Ag2ZnSiSe3S (Pmn21)

This crystal was modelled from Ag2ZnSiS4 (Pmn21) by replacing 75% of the S by Se in an ordered pattern.

How was it computed?
We optimised the atoms and lattice with plane-wave r2SCAN in our DFT code, keeping the symmetry. We then ran the hybrid HSE06 (VASP) on the result. For comparison we relaxed it with PBEsol (our DFT code).

Computing times, on virtual CPUs of a shared AMD EPYC server
Method | k-points | One run
r2SCAN (our DFT code) | 3×4×4 | 2.4 min on 1 CPU
PBEsol (our DFT code) | 3×4×4 | 66 s on 1 CPU
SCAN (VASP) | 3×4×4 | not given
HSE06 (VASP) | 2×2×2 | not given
DD-RSH-CAM (our DFT code) | 2×2×2 | 74 s on 2 CPUs
One run is the wall time to compute the 16-atom cell from scratch, at fixed geometry with those k-points, plus any analysis of its bands, orbitals and charges, which differs between methods. One run of DD-RSH-CAM (our DFT code) leaves out the run for its permittivity.

The formation energy's elemental references include the S8 molecule.

What does the calculation predict?
Property | Method and value
Band gap (eV) | r2SCAN gives 1.36, HSE06 gives 2.00, PBEsol gives 0.78
Formation energy (eV/atom) | r2SCAN gives −0.500, PBEsol gives −0.384
Volume per atom (Å³) | r2SCAN gives 23.30, PBEsol gives 22.62
Mean static permittivity | r2SCAN gives 9.3
Bulk modulus (GPa) | PBEsol gives 62
Harmonic-mean electron mass (m_e) | r2SCAN gives 0.160

In r2SCAN the valence edge is mainly Se p, S p and Ag d.

What is known of its stability?
At 0 K, r2SCAN finds no imaginary vibration at the zone centre. Its r2SCAN energy of mixing from Ag2ZnSiS4 and Ag2ZnSiSe4 in the Pmn21 structure is −4 meV/atom.

Where are the atoms?
The crystal is orthorhombic, Pmn21 (No. 31), with a = 7.702 Å, b = 7.281 Å, c = 6.647 Å. Its sites are Si 2a (0, 0.337, 0.009); Se 2a (0, 0.620, 0.153), 4b (0.241, 0.175, 0.111); S 2a (0, 0.353, 0.687); Zn 2a (0, 0.635, 0.526); Ag 4b (0.241, 0.178, 0.504). Zn has 1 S at 2.32 and 3 Se at 2.48 to 2.49 Å; Si has 1 S at 2.14 and 3 Se at 2.27 to 2.30 Å; Ag has 1 S at 2.56 and 3 Se at 2.61 to 2.68 Å.